Relaxed structures: Cu2OCl2

In Cu2OCl2, one O atom in 6 was replaced by N, P or S. All runs used one cell of 30 atoms, in which the atoms and the lattice relaxed.

Cu2OCl2 (Fddd), relaxed in r2SCAN (VASP):
{"group": "Fddd", "origin": 2, "cell": {"a": 7.55, "b": 9.61, "c": 9.799}, "sites": [["Cl", "16g", 0.125, 0.125, 0.3325], ["Cu", "16d", 0, 0, 0.5], ["O", "8b", 0.125, 0.125, 0.625]]}

Cu2OCl2 (Fddd), relaxed in PBEsol (VASP):
{"group": "Fddd", "origin": 2, "cell": {"a": 7.488, "b": 9.626, "c": 9.757}, "sites": [["Cl", "16g", 0.125, 0.125, 0.334], ["Cu", "16d", 0, 0, 0.5], ["O", "8b", 0.125, 0.125, 0.625]]}

N substituting for O in Cu2OCl2 (Fddd), 1 in 6, relaxed in r2SCAN (VASP):
{"group": "F222", "cell": {"a": 9.457, "b": 9.728, "c": 23.26}, "sites": [["Cl", "8f", 0, 0.2062, 0], ["Cl", "8i", 0.25, 0.0378, 0.75], ["Cl", "16k", 0.0028, 0.2061, 0.6678], ["Cl", "16k", 0.2476, 0.0447, 0.4161], ["Cu", "16k", 0.1252, 0.1246, 0.5416], ["Cu", "16k", 0.126, 0.1246, 0.8752], ["Cu", "16k", 0.126, 0.1284, 0.2082], ["N", "4c", 0.25, 0.25, 0.25], ["O", "4b", 0, 0, 0.5], ["O", "8g", 0, 0, 0.1661], ["O", "8h", 0.25, 0.25, 0.5827]]}

N substituting for O in Cu2OCl2 (Fddd), 1 in 6, relaxed in PBEsol (VASP):
{"group": "F222", "cell": {"a": 9.473, "b": 9.673, "c": 23.08}, "sites": [["Cl", "8f", 0, 0.2079, 0], ["Cl", "8i", 0.25, 0.0368, 0.75], ["Cl", "16k", 0.0027, 0.2069, 0.6676], ["Cl", "16k", 0.2478, 0.0432, 0.4159], ["Cu", "16k", 0.1248, 0.1246, 0.542], ["Cu", "16k", 0.126, 0.1247, 0.8749], ["Cu", "16k", 0.1261, 0.1289, 0.2083], ["N", "4c", 0.25, 0.25, 0.25], ["O", "4b", 0, 0, 0.5], ["O", "8g", 0, 0, 0.1664], ["O", "8h", 0.25, 0.25, 0.5829]]}

P substituting for O in Cu2OCl2 (Fddd), 1 in 6, relaxed in r2SCAN (VASP):
{"group": "F222", "cell": {"a": 9.873, "b": 9.994, "c": 22.547}, "sites": [["Cl", "8e", 0.2041, 0, 0], ["Cl", "8j", 0.0155, 0.25, 0.25], ["Cl", "16k", 0.046, 0.2388, 0.5835], ["Cl", "16k", 0.2096, 0.0166, 0.3334], ["Cu", "16k", 0.1199, 0.1146, 0.8048], ["Cu", "16k", 0.124, 0.1243, 0.4611], ["Cu", "16k", 0.126, 0.1263, 0.114], ["O", "4b", 0, 0, 0.5], ["O", "8g", 0, 0, 0.1498], ["O", "8h", 0.25, 0.25, 0.0748], ["P", "4d", 0.25, 0.25, 0.75]]}

P substituting for O in Cu2OCl2 (Fddd), 1 in 6, relaxed in PBEsol (VASP):
{"group": "F222", "cell": {"a": 9.862, "b": 9.986, "c": 22.363}, "sites": [["Cl", "8e", 0.2066, 0, 0], ["Cl", "8j", 0.014, 0.25, 0.25], ["Cl", "16k", 0.0433, 0.2395, 0.5836], ["Cl", "16k", 0.2115, 0.0139, 0.3341], ["Cu", "16k", 0.1189, 0.1157, 0.8053], ["Cu", "16k", 0.1239, 0.1244, 0.4612], ["Cu", "16k", 0.1269, 0.1258, 0.1137], ["O", "4b", 0, 0, 0.5], ["O", "8g", 0, 0, 0.1492], ["O", "8h", 0.25, 0.25, 0.0745], ["P", "4d", 0.25, 0.25, 0.75]]}

S substituting for O in Cu2OCl2 (Fddd), 1 in 6, relaxed in r2SCAN (VASP):
{"group": "F222", "cell": {"a": 9.818, "b": 10.061, "c": 22.77}, "sites": [["Cl", "8f", 0, 0.2098, 0], ["Cl", "8i", 0.25, 0.042, 0.75], ["Cl", "16k", 0.0093, 0.2181, 0.6646], ["Cl", "16k", 0.2429, 0.0399, 0.4177], ["Cu", "16k", 0.1192, 0.111, 0.201], ["Cu", "16k", 0.1241, 0.1247, 0.5396], ["Cu", "16k", 0.1271, 0.1252, 0.8826], ["O", "4b", 0, 0, 0.5], ["O", "8g", 0, 0, 0.1544], ["O", "8h", 0.25, 0.25, 0.5775], ["S", "4c", 0.25, 0.25, 0.25]]}

S substituting for O in Cu2OCl2 (Fddd), 1 in 6, relaxed in PBEsol (VASP):
{"group": "F222", "cell": {"a": 9.795, "b": 10.04, "c": 22.657}, "sites": [["Cl", "8f", 0, 0.2122, 0], ["Cl", "8i", 0.25, 0.0394, 0.75], ["Cl", "16k", 0.0077, 0.2202, 0.6648], ["Cl", "16k", 0.2433, 0.0378, 0.4177], ["Cu", "16k", 0.1197, 0.1107, 0.201], ["Cu", "16k", 0.124, 0.1246, 0.5398], ["Cu", "16k", 0.1267, 0.1257, 0.8827], ["O", "4b", 0, 0, 0.5], ["O", "8g", 0, 0, 0.1544], ["O", "8h", 0.25, 0.25, 0.5776], ["S", "4c", 0.25, 0.25, 0.25]]}
